Crystal record: CoCuAl3 (P3m1)

The starting structure is that of Pt2Al3 (P-3m1), with Pt replaced by equal parts of Co and Cu in one ordered arrangement.

We optimised the atoms and lattice with plane-wave PBEsol in GPAW, keeping the symmetry. For comparison we relaxed it with the machine-learned potential SevenNet-l3i5.

Computing times, on virtual CPUs of a shared server
Method | k-points | One run
PBEsol (GPAW) | 11×11×8 | 77 s on 2 CPUs
SevenNet-l3i5 | n/a | under 1 s on 1 CPU
One run is the wall time to compute the 5-atom cell from scratch, at fixed geometry with those k-points, plus any analysis of its bands, orbitals and charges, which differs between methods.

The density of states is a broadened average over interpolated bands, and can be 20% or more from the value at the Fermi level itself. The properties listed below are for a state with no moment on Co.

Formation energy (eV/atom): PBEsol gives −0.405, SevenNet-l3i5 gives −0.439
Volume per atom (Å³): PBEsol gives 13.90, SevenNet-l3i5 gives 14.20
Bulk modulus (GPa): SevenNet-l3i5 gives 132
Density of states at E_F (states/eV per atom): PBEsol gives 0.28
Shear modulus (GPa): SevenNet-l3i5 gives 55
Highest phonon at Γ (cm⁻¹): SevenNet-l3i5 gives 356

It has no band gap in PBEsol, and the states at the Fermi level are mainly Co d. The force field EAM disagrees on the shear modulus, giving 16 GPa.

At 0 K, PBEsol in the program VASP finds no imaginary vibration at the zone centre.

The crystal is trigonal (P3m1). Its primitive cell in extended XYZ format, in Å:
5
Lattice="4.0467 0 0 -2.0234 3.5045 0 0 0 4.9023" pbc="T T T"
Al 0 0 4.695
Al 0 2.336 3.222
Al 2.023 1.168 1.795
Co 2.023 1.168 4.244
Cu 0 2.336 0.751